Relaxed structures: SrAg2SnS3Se

A uniaxial stress strained SrAg2SnS3Se along [010]. Positive strain is tensile. Indices refer to the conventional cell of the ordered crystal (P1). The atoms and the rest of the lattice relaxed, so that the only stress is the imposed one.

SrAg2SnS3Se (P1), relaxed in optPBE-vdW (VASP):
8
Lattice="-1.5117 0.0314 6.2205 6.4417 -0.0798 -0.0963 -2.6253 5.1641 -2.9126" pbc="T T T"
S 0.405 2.458 -0.337
Sr 3.5 2.529 0.364
Ag 0.528 5.098 0.749
S 5.114 0.51 2.27
Se -1.383 4.667 2.439
Ag 2.299 5.113 3.208
S 2.003 2.627 3.409
Sn -0.435 2.541 3.537

SrAg2SnS3Se (P1), -1.5% uniaxial strain along [010], relaxed in HSE06 (VASP):
8
Lattice="-1.4628 0.0217 6.235 6.3149 -0.0801 -0.0733 -2.5859 5.1313 -2.9396" pbc="T T T"
S 0.373 2.445 -0.384
Ag 0.012 0.003 0.043
Sr 3.454 2.505 0.354
Ag 0.493 5.044 0.713
S 5.034 0.528 2.311
Se -1.333 4.607 2.452
S 1.956 2.604 3.433
Sn -0.429 2.521 3.548

SrAg2SnS3Se (P1), -1.5% uniaxial strain along [010], relaxed in PBEsol (VASP):
8
Lattice="-1.3701 -0.0294 6.1423 6.192 -0.0007 -0.0067 -2.5039 4.9927 -2.9569" pbc="T T T"
S 0.35 2.422 -0.34
Sr 3.42 2.535 0.39
Ag 0.584 4.938 0.722
S 5.014 0.476 2.313
Se -1.253 4.53 2.418
S 2.053 2.508 3.357
Sn -0.346 2.415 3.488
Ag 4.752 -0.03 6.095

SrAg2SnS3Se (P1), -1.5% uniaxial strain along [010], relaxed in r2SCAN (VASP):
8
Lattice="-1.41 -0.0165 6.2154 6.2827 -0.03 -0.0268 -2.5546 5.0898 -2.9762" pbc="T T T"
S 0.356 2.451 -0.379
Sr 3.453 2.543 0.378
Ag 0.567 5.034 0.744
S 5.069 0.502 2.345
Se -1.281 4.577 2.451
S 2.016 2.563 3.395
Sn -0.378 2.47 3.528
Ag 4.832 -0.044 6.163

SrAg2SnS3Se (P1), -1.5% uniaxial strain along [010], relaxed in optPBE-vdW (VASP):
8
Lattice="-1.4931 0.029 6.2595 6.3419 -0.0691 -0.0981 -2.5757 5.1827 -2.9304" pbc="T T T"
S 0.379 2.47 -0.345
Sr 3.47 2.551 0.355
Ag 0.526 5.105 0.743
S 5.045 0.526 2.279
Se -1.358 4.688 2.459
Ag 2.255 5.141 3.23
S 1.99 2.645 3.448
Sn -0.441 2.552 3.566

SrAg2SnS3Se (P1), -0.75% uniaxial strain along [010], relaxed in HSE06 (VASP):
8
Lattice="-1.4726 0.0254 6.2167 6.3658 -0.0852 -0.0723 -2.6108 5.1187 -2.9293" pbc="T T T"
S 0.39 2.436 -0.379
Ag 0.015 0.002 0.039
Sr 3.467 2.497 0.361
Ag 0.493 5.04 0.717
S 5.071 0.518 2.31
Se -1.344 4.596 2.445
S 1.963 2.595 3.415
Sn -0.425 2.514 3.536

SrAg2SnS3Se (P1), -0.75% uniaxial strain along [010], relaxed in PBEsol (VASP):
8
Lattice="-1.3753 -0.0313 6.1246 6.2418 -0.0015 -0.0004 -2.5278 4.9795 -2.9534" pbc="T T T"
S 0.36 2.417 -0.337
Sr 3.446 2.524 0.39
Ag 0.59 4.929 0.728
S 5.05 0.47 2.316
Se -1.265 4.516 2.409
S 2.062 2.497 3.336
Sn -0.34 2.408 3.475
Ag 4.804 -0.032 6.085

SrAg2SnS3Se (P1), -0.75% uniaxial strain along [010], relaxed in r2SCAN (VASP):
8
Lattice="-1.418 -0.0154 6.1991 6.3332 -0.0334 -0.0236 -2.5793 5.0764 -2.9697" pbc="T T T"
S 0.367 2.445 -0.375
Sr 3.475 2.533 0.381
Ag 0.571 5.024 0.748
S 5.105 0.495 2.346
Se -1.293 4.564 2.443
S 2.022 2.554 3.378
Sn -0.374 2.464 3.517
Ag 4.88 -0.047 6.149

SrAg2SnS3Se (P1), -0.75% uniaxial strain along [010], relaxed in optPBE-vdW (VASP):
8
Lattice="-1.5019 0.0296 6.2393 6.393 -0.0743 -0.0962 -2.6014 5.1735 -2.9222" pbc="T T T"
S 0.392 2.464 -0.341
Sr 3.487 2.54 0.359
Ag 0.527 5.102 0.746
S 5.081 0.517 2.275
Se -1.371 4.677 2.449
Ag 2.277 5.126 3.218
S 1.997 2.636 3.427
Sn -0.438 2.546 3.551

SrAg2SnS3Se (P1), +0.75% uniaxial strain along [010], relaxed in HSE06 (VASP):
8
Lattice="-1.4967 0.0325 6.1831 6.4622 -0.0993 -0.0768 -2.6582 5.1022 -2.9075" pbc="T T T"
S 0.425 2.423 -0.37
Ag 0.019 0.003 0.037
Sr 3.483 2.477 0.377
Ag 0.495 5.031 0.723
S 5.134 0.502 2.297
Se -1.369 4.58 2.428
S 1.971 2.582 3.378
Sn -0.423 2.507 3.51

SrAg2SnS3Se (P1), +0.75% uniaxial strain along [010], relaxed in PBEsol (VASP):
8
Lattice="-1.3891 -0.0288 6.0899 6.3361 -0.0075 0.0068 -2.5741 4.9585 -2.9394" pbc="T T T"
S 0.383 2.406 -0.327
Sr 3.49 2.505 0.392
Ag 0.595 4.918 0.737
S 5.116 0.459 2.318
Se -1.29 4.495 2.393
Ag 2.319 4.922 3.117
S 2.074 2.481 3.302
Sn -0.332 2.399 3.45

SrAg2SnS3Se (P1), +0.75% uniaxial strain along [010], relaxed in r2SCAN (VASP):
8
Lattice="-1.4377 -0.01 6.167 6.429 -0.0442 -0.0227 -2.6267 5.0572 -2.9524" pbc="T T T"
S 0.393 2.431 -0.365
Sr 3.51 2.513 0.387
Ag 0.575 5.01 0.756
S 5.169 0.483 2.34
Se -1.319 4.547 2.427
S 2.031 2.54 3.347
Sn -0.372 2.457 3.495
Ag 4.964 -0.054 6.116

SrAg2SnS3Se (P1), +0.75% uniaxial strain along [010], relaxed in optPBE-vdW (VASP):
8
Lattice="-1.524 0.0348 6.2016 6.4898 -0.0898 -0.099 -2.6511 5.1606 -2.9011" pbc="T T T"
S 0.42 2.451 -0.333
Sr 3.509 2.516 0.37
Ag 0.527 5.097 0.751
S 5.143 0.502 2.261
Se -1.398 4.661 2.429
Ag 2.314 5.103 3.197
S 2.005 2.622 3.392
Sn -0.436 2.54 3.523

SrAg2SnS3Se (P1), +1.5% uniaxial strain along [010], relaxed in HSE06 (VASP):
8
Lattice="-1.5109 0.0377 6.1708 6.5104 -0.1043 -0.0816 -2.6791 5.0893 -2.8957" pbc="T T T"
S 0.447 2.413 -0.367
Ag 0.014 0.003 0.03
Sr 3.489 2.471 0.385
Ag 0.498 5.029 0.731
S 5.168 0.492 2.294
Se -1.379 4.568 2.421
S 1.976 2.577 3.366
Sn -0.421 2.5 3.5

SrAg2SnS3Se (P1), +1.5% uniaxial strain along [010], relaxed in PBEsol (VASP):
8
Lattice="-1.3982 -0.0262 6.0729 6.3833 -0.0119 0.0081 -2.5972 4.9489 -2.9307" pbc="T T T"
S 0.397 2.399 -0.322
Sr 3.508 2.496 0.395
Ag 0.597 4.912 0.742
S 5.147 0.455 2.316
Se -1.303 4.486 2.385
Ag 2.339 4.91 3.11
S 2.08 2.475 3.286
Sn -0.33 2.395 3.438

SrAg2SnS3Se (P1), +1.5% uniaxial strain along [010], relaxed in r2SCAN (VASP):
8
Lattice="-1.4505 -0.0058 6.1516 6.4769 -0.0516 -0.0254 -2.6504 5.0491 -2.9415" pbc="T T T"
S 0.41 2.424 -0.361
Sr 3.522 2.502 0.391
Ag 0.575 5.005 0.759
S 5.198 0.477 2.334
Se -1.332 4.539 2.418
S 2.034 2.534 3.332
Sn -0.372 2.455 3.483
Ag 5.002 -0.057 6.098

SrAg2SnS3Se (P1), +1.5% uniaxial strain along [010], relaxed in optPBE-vdW (VASP):
8
Lattice="-1.5382 0.0404 6.1854 6.5382 -0.0984 -0.1038 -2.675 5.1521 -2.8879" pbc="T T T"
S 0.438 2.443 -0.329
Sr 3.517 2.505 0.376
Ag 0.524 5.096 0.755
S 5.172 0.493 2.253
Se -1.412 4.653 2.42
Ag -4.208 5.189 3.292
S 2.009 2.616 3.378
Sn -0.437 2.536 3.51

SrAg2SnS3Se (P1), +1.5% uniaxial strain along [010], other dimensions held, relaxed in HSE06 (VASP) (doubtful: a control may not isolate what it is meant to, or may not be quite as described):
8
Lattice="-1.4984 0.021 6.2054 6.51 -0.081 -0.0679 -2.6672 5.0967 -2.9288" pbc="T T T"
S 0.447 2.422 -0.381
Ag 0.015 0.005 0.035
Sr 3.503 2.485 0.387
Ag 0.521 5.035 0.727
S 5.179 0.514 2.32
Se -1.356 4.568 2.426
S 1.989 2.585 3.386
Sn -0.409 2.499 3.518

SrAg2SnS3Se (P1), +1.5% uniaxial strain along [010], other dimensions held, relaxed in PBEsol (VASP):
8
Lattice="-1.4029 -0.0307 6.1077 6.3833 -0.0036 0.0034 -2.5885 4.9688 -2.9471" pbc="T T T"
S 0.397 2.404 -0.333
Sr 3.508 2.508 0.393
Ag 0.611 4.931 0.745
S 5.144 0.471 2.326
Se -1.292 4.497 2.387
S 2.077 2.496 3.312
Sn -0.334 2.405 3.458
Ag 4.932 -0.034 6.074

SrAg2SnS3Se (P1), +1.5% uniaxial strain along [010], other dimensions held, relaxed in r2SCAN (VASP) (doubtful: a control may not isolate what it is meant to, or may not be quite as described):
8
Lattice="-1.4326 -0.0191 6.1883 6.4768 -0.0323 -0.0064 -2.6441 5.0583 -2.9763" pbc="T T T"
S 0.406 2.431 -0.374
Sr 3.533 2.52 0.397
Ag 0.599 5.017 0.766
S 5.215 0.492 2.37
Se -1.309 4.539 2.425
S 2.049 2.545 3.357
Sn -0.358 2.453 3.503
Ag 5.014 -0.05 6.15

SrAg2SnS3Se (P1), +1.5% uniaxial strain along [010], other dimensions held, relaxed in optPBE-vdW (VASP) (doubtful: a control may not isolate what it is meant to, or may not be quite as described):
8
Lattice="-1.5272 0.025 6.2217 6.5378 -0.072 -0.0916 -2.6601 5.1554 -2.9194" pbc="T T T"
S 0.439 2.449 -0.342
Sr 3.534 2.526 0.376
Ag 0.551 5.105 0.758
S 5.184 0.514 2.282
Se -1.388 4.65 2.426
Ag 2.35 5.106 3.204
S 2.021 2.626 3.401
Sn -0.424 2.532 3.53
